Relaxed structures: In2AsSb

Biaxial strain was applied to In2AsSb in the (10-10) plane. Positive strain is tensile. Indices refer to the conventional cell of the ordered crystal (R-3m). On the cubic axes of the simpler crystal in which As and Sb aren't told apart, (10-10) is of the type {211}. The atoms and the rest of the lattice relaxed, so that the only stress is the imposed one.

In2AsSb (R-3m), -1% biaxial strain in the (10-10) plane, relaxed in PBE (VASP):
{"group": "C2/m", "cell": {"a": 7.222, "b": 4.08, "c": 7.479, "beta": 108.17}, "sites": [["As", "2d", 0, 0.5, 0.5], ["In", "4i", 0.2409, 0, 0.7243], ["Sb", "2a", 0, 0, 0]]}

In2AsSb (R-3m), +1% biaxial strain in the (10-10) plane, relaxed in PBE (VASP):
{"group": "C2/m", "cell": {"a": 7.065, "b": 4.162, "c": 7.643, "beta": 108.45}, "sites": [["As", "2d", 0, 0.5, 0.5], ["In", "4i", 0.2413, 0, 0.7228], ["Sb", "2a", 0, 0, 0]]}

In2AsSb (R-3m), +2% biaxial strain in the (10-10) plane, relaxed in PBE (VASP):
{"group": "C2/m", "cell": {"a": 6.988, "b": 4.204, "c": 7.722, "beta": 108.55}, "sites": [["As", "2d", 0, 0.5, 0.5], ["In", "4i", 0.2412, 0, 0.722], ["Sb", "2a", 0, 0, 0]]}

In2AsSb (R-3m), +2% biaxial strain in the (10-10) plane, other dimensions held, relaxed in PBE (VASP):
{"group": "C2/m", "cell": {"a": 7.138, "b": 4.204, "c": 7.699, "beta": 108.0}, "sites": [["As", "2d", 0, 0.5, 0.5], ["In", "4i", 0.2404, 0, 0.722], ["Sb", "2a", 0, 0, 0]]}
